MgZnLa2In2 (Immm)

MgZnLa2In2 was built from MgLaSn (I4/mmm) by replacing 50% of the Mg by Zn in an ordered pattern, then replacing Sn by In.

The DFT code relaxed the cell in r2SCAN, with the DFT code's soft PAW datasets, plane waves to 500 eV, Gaussian smearing of 0.1 eV. A copy was also relaxed with the hybrid HSE06, PBEsol and the machine-learned potential PET-MAD-S 1.6.

Computing times, on virtual CPUs of a shared AMD EPYC server
Method | k-points | One run
r2SCAN | 8×8×8 | 65 s on 1 CPU
PBEsol | 8×8×8 | 73 s on 1 CPU
r2SCAN+SOC | 8×8×8 | 97 s on 2 CPUs
HSE06 | 7×7×7 | 46 s on 6 CPUs
PET-MAD-S 1.6 | n/a | under 1 s on 1 CPU
One run is the wall time to compute the 6-atom cell from scratch, at fixed geometry with those k-points, plus any analysis of its bands, orbitals and charges, which differs between methods.

HSE06 tends to make a metal's bands too wide and its moments too large, so a GGA is often nearer to measurement. The density of states is a broadened average over interpolated bands, and can be 20% or more from the value at the Fermi level itself.

Orthorhombic, Immm (No. 71), with a = 4.408 Å, b = 4.645 Å, c = 16.213 Å
Zn 2d (0, 1/2, 0)
Mg 2b (1/2, 0, 0)
In 4i (0, 0, 0.3838)
La 4i (0, 0, 0.1657)

Formation energy (eV/atom): r2SCAN gives −0.434, HSE06 gives −0.437, PBEsol gives −0.347, PET-MAD-S 1.6 gives −0.459
Volume per atom (Å³): r2SCAN gives 27.66, HSE06 gives 27.90, PBEsol gives 26.48, PET-MAD-S 1.6 gives 26.96
Bulk modulus (GPa): r2SCAN gives 48, HSE06 gives 48, PBEsol gives 50, PET-MAD-S 1.6 gives 53
Density of states at E_F (states/eV per atom): r2SCAN gives 0.87, HSE06 gives 0.77, PBEsol gives 1.02
Shear modulus (GPa): r2SCAN gives 28, HSE06 gives 30, PBEsol gives 24, PET-MAD-S 1.6 gives 17
Debye temperature from elasticity (K): r2SCAN gives 236, HSE06 gives 246, PBEsol gives 217, PET-MAD-S 1.6 gives 188

It has no band gap in r2SCAN, and the states at the Fermi level are mainly La d and In p. It has none in HSE06 either.

At 0 K, PBEsol finds no imaginary vibration at the zone centre, though PET-MAD-S 1.6 finds it unstable, with imaginary vibration at the zone centre (down to 26i cm⁻¹).